Relaxed structures: VNb2WSe8

In VNb2WSe8, every V atom was replaced by Ti, Zr or Re. Each began in the structure of VNb2WSe8, and the atoms and the lattice relaxed within its symmetry.

VNb2WSe8 (Pmm2), spin-polarized, relaxed in BEEF-vdW (VASP):
{"group": "Pmm2", "cell": {"a": 3.426, "b": 13.707, "c": 5.927}, "sites": [["Nb", "1a", 0, 0, 0.6658], ["Nb", "1b", 0, 0.5, 0.3242], ["Se", "2g", 0, 0.1186, 0.3248], ["Se", "2g", 0, 0.3804, 0.6716], ["Se", "2h", 0.5, 0.1222, 0.8396], ["Se", "2h", 0.5, 0.375, 0.1643], ["V", "1c", 0.5, 0, 0.1646], ["W", "1d", 0.5, 0.5, 0.8446]]}

VNb2WSe8 (Pmm2), spin-polarized, relaxed in r2SCAN+rVV10 (our DFT code):
{"group": "Pmm2", "cell": {"a": 3.403, "b": 12.953, "c": 5.883}, "sites": [["Nb", "1a", 0, 0, 0.6641], ["Nb", "1b", 0, 0.5, 0.3262], ["Se", "2g", 0, 0.1243, 0.3238], ["Se", "2g", 0, 0.3749, 0.6737], ["Se", "2h", 0.5, 0.1278, 0.8382], ["Se", "2h", 0.5, 0.3697, 0.1651], ["V", "1c", 0.5, 0, 0.1639], ["W", "1d", 0.5, 0.5, 0.8443]]}

TiNb2WSe8 (Pmm2), spin-polarized, relaxed in rVV10 (our DFT code):
{"group": "Pmm2", "cell": {"a": 3.472, "b": 12.96, "c": 6.023}, "sites": [["Nb", "1a", 0, 0, 0.6615], ["Nb", "1b", 0, 0.5, 0.3232], ["Se", "2g", 0, 0.1297, 0.3295], ["Se", "2g", 0, 0.3733, 0.6703], ["Se", "2h", 0.5, 0.1288, 0.8368], ["Se", "2h", 0.5, 0.3679, 0.1623], ["Ti", "1c", 0.5, 0, 0.1749], ["W", "1d", 0.5, 0.5, 0.8425]]}

TiNb2WSe8 (Pmm2), spin-polarized, relaxed in BEEF-vdW (VASP):
{"group": "Pmm2", "cell": {"a": 3.454, "b": 13.72, "c": 5.992}, "sites": [["Nb", "1a", 0, 0, 0.6627], ["Nb", "1b", 0, 0.5, 0.3219], ["Se", "2g", 0, 0.122, 0.3309], ["Se", "2g", 0, 0.3812, 0.6695], ["Se", "2h", 0.5, 0.1211, 0.8372], ["Se", "2h", 0.5, 0.376, 0.1614], ["Ti", "1c", 0.5, 0, 0.1756], ["W", "1d", 0.5, 0.5, 0.842]]}

TiNb2WSe8 (Pmm2), spin-polarized, relaxed in r2SCAN+rVV10 (our DFT code):
{"group": "Pmm2", "cell": {"a": 3.427, "b": 12.951, "c": 5.948}, "sites": [["Nb", "1a", 0, 0, 0.6597], ["Nb", "1b", 0, 0.5, 0.3235], ["Se", "2g", 0, 0.1282, 0.3288], ["Se", "2g", 0, 0.3756, 0.6716], ["Se", "2h", 0.5, 0.1265, 0.8367], ["Se", "2h", 0.5, 0.3704, 0.162], ["Ti", "1c", 0.5, 0, 0.1766], ["W", "1d", 0.5, 0.5, 0.842]]}

ZrNb2WSe8 (Pmm2), relaxed in rVV10 (our DFT code):
{"group": "Pmm2", "cell": {"a": 3.521, "b": 13.0, "c": 6.102}, "sites": [["Nb", "1a", 0, 0, 0.6638], ["Nb", "1b", 0, 0.5, 0.3238], ["Se", "2g", 0, 0.1356, 0.3419], ["Se", "2g", 0, 0.3746, 0.6706], ["Se", "2h", 0.5, 0.1307, 0.8259], ["Se", "2h", 0.5, 0.3701, 0.1609], ["W", "1d", 0.5, 0.5, 0.8399], ["Zr", "1c", 0.5, 0, 0.174]]}

ZrNb2WSe8 (Pmm2), relaxed in BEEF-vdW (VASP):
{"group": "Pmm2", "cell": {"a": 3.501, "b": 13.787, "c": 6.068}, "sites": [["Nb", "1a", 0, 0, 0.6635], ["Nb", "1b", 0, 0.5, 0.3236], ["Se", "2g", 0, 0.1274, 0.3419], ["Se", "2g", 0, 0.3826, 0.6707], ["Se", "2h", 0.5, 0.1225, 0.8254], ["Se", "2h", 0.5, 0.3782, 0.1613], ["W", "1d", 0.5, 0.5, 0.8406], ["Zr", "1c", 0.5, 0, 0.1737]]}

ZrNb2WSe8 (Pmm2), relaxed in r2SCAN+rVV10 (our DFT code):
{"group": "Pmm2", "cell": {"a": 3.476, "b": 12.988, "c": 6.027}, "sites": [["Nb", "1a", 0, 0, 0.6633], ["Nb", "1b", 0, 0.5, 0.3234], ["Se", "2g", 0, 0.1336, 0.3425], ["Se", "2g", 0, 0.377, 0.6711], ["Se", "2h", 0.5, 0.1286, 0.8257], ["Se", "2h", 0.5, 0.3724, 0.1605], ["W", "1d", 0.5, 0.5, 0.8401], ["Zr", "1c", 0.5, 0, 0.1738]]}

ReNb2WSe8 (Pmm2), relaxed in r2SCAN+D3(BJ) (our DFT code):
{"group": "Pmm2", "cell": {"a": 3.353, "b": 12.938, "c": 5.811}, "sites": [["Nb", "1a", 0, 0, 0.6657], ["Nb", "1b", 0, 0.5, 0.3257], ["Re", "1c", 0.5, 0, 0.1613], ["Se", "2g", 0, 0.126, 0.3245], ["Se", "2g", 0, 0.3739, 0.6724], ["Se", "2h", 0.5, 0.13, 0.8389], ["Se", "2h", 0.5, 0.3683, 0.1653], ["W", "1d", 0.5, 0.5, 0.8452]]}

ReNb2WSe8 (Pmm2), relaxed in rVV10 (our DFT code):
{"group": "Pmm2", "cell": {"a": 3.408, "b": 13.058, "c": 5.901}, "sites": [["Nb", "1a", 0, 0, 0.6661], ["Nb", "1b", 0, 0.5, 0.3265], ["Re", "1c", 0.5, 0, 0.161], ["Se", "2g", 0, 0.1273, 0.325], ["Se", "2g", 0, 0.3725, 0.6722], ["Se", "2h", 0.5, 0.1312, 0.8381], ["Se", "2h", 0.5, 0.3673, 0.1657], ["W", "1d", 0.5, 0.5, 0.8444]]}

ReNb2WSe8 (Pmm2), relaxed in BEEF-vdW (VASP):
{"group": "Pmm2", "cell": {"a": 3.386, "b": 13.727, "c": 5.862}, "sites": [["Nb", "1a", 0, 0, 0.6671], ["Nb", "1b", 0, 0.5, 0.3248], ["Re", "1c", 0.5, 0, 0.1615], ["Se", "2g", 0, 0.1201, 0.3257], ["Se", "2g", 0, 0.3796, 0.6714], ["Se", "2h", 0.5, 0.1242, 0.8394], ["Se", "2h", 0.5, 0.3742, 0.1646], ["W", "1d", 0.5, 0.5, 0.8444]]}

ReNb2WSe8 (Pmm2), relaxed in r2SCAN+rVV10 (our DFT code):
{"group": "Pmm2", "cell": {"a": 3.357, "b": 13.006, "c": 5.818}, "sites": [["Nb", "1a", 0, 0, 0.6658], ["Nb", "1b", 0, 0.5, 0.3255], ["Re", "1c", 0.5, 0, 0.1613], ["Se", "2g", 0, 0.1254, 0.3245], ["Se", "2g", 0, 0.3745, 0.6723], ["Se", "2h", 0.5, 0.1294, 0.8391], ["Se", "2h", 0.5, 0.3688, 0.1652], ["W", "1d", 0.5, 0.5, 0.8453]]}

ZrNb2WSe8 (Pmm2), held on the lattice of VNb2WSe8, relaxed in r2SCAN+D3(BJ) (our DFT code):
{"group": "Pmm2", "cell": {"a": 3.397, "b": 12.88, "c": 5.875}, "sites": [["Nb", "1a", 0, 0, 0.6636], ["Nb", "1b", 0, 0.5, 0.3217], ["Se", "2g", 0, 0.1364, 0.3414], ["Se", "2g", 0, 0.3746, 0.67], ["Se", "2h", 0.5, 0.1312, 0.8262], ["Se", "2h", 0.5, 0.3688, 0.1616], ["W", "1d", 0.5, 0.5, 0.8426], ["Zr", "1c", 0.5, 0, 0.1737]]}

ZrNb2WSe8 (Pmm2), held on the lattice of VNb2WSe8, relaxed in rVV10 (our DFT code):
{"group": "Pmm2", "cell": {"a": 3.442, "b": 12.977, "c": 5.959}, "sites": [["Nb", "1a", 0, 0, 0.664], ["Nb", "1b", 0, 0.5, 0.322], ["Se", "2g", 0, 0.1377, 0.341], ["Se", "2g", 0, 0.3729, 0.6697], ["Se", "2h", 0.5, 0.1327, 0.8264], ["Se", "2h", 0.5, 0.3673, 0.1619], ["W", "1d", 0.5, 0.5, 0.8424], ["Zr", "1c", 0.5, 0, 0.1736]]}

ZrNb2WSe8 (Pmm2), held on the lattice of VNb2WSe8, relaxed in BEEF-vdW (VASP):
{"group": "Pmm2", "cell": {"a": 3.426, "b": 13.714, "c": 5.927}, "sites": [["Nb", "1a", 0, 0, 0.6643], ["Nb", "1b", 0, 0.5, 0.3216], ["Se", "2g", 0, 0.13, 0.3414], ["Se", "2g", 0, 0.3805, 0.6692], ["Se", "2h", 0.5, 0.1249, 0.8265], ["Se", "2h", 0.5, 0.375, 0.1617], ["W", "1d", 0.5, 0.5, 0.8423], ["Zr", "1c", 0.5, 0, 0.174]]}

ZrNb2WSe8 (Pmm2), held on the lattice of VNb2WSe8, relaxed in r2SCAN+rVV10 (our DFT code):
{"group": "Pmm2", "cell": {"a": 3.402, "b": 12.952, "c": 5.884}, "sites": [["Nb", "1a", 0, 0, 0.6635], ["Nb", "1b", 0, 0.5, 0.3215], ["Se", "2g", 0, 0.1358, 0.3414], ["Se", "2g", 0, 0.3753, 0.67], ["Se", "2h", 0.5, 0.1306, 0.8262], ["Se", "2h", 0.5, 0.3694, 0.1616], ["W", "1d", 0.5, 0.5, 0.8428], ["Zr", "1c", 0.5, 0, 0.1739]]}
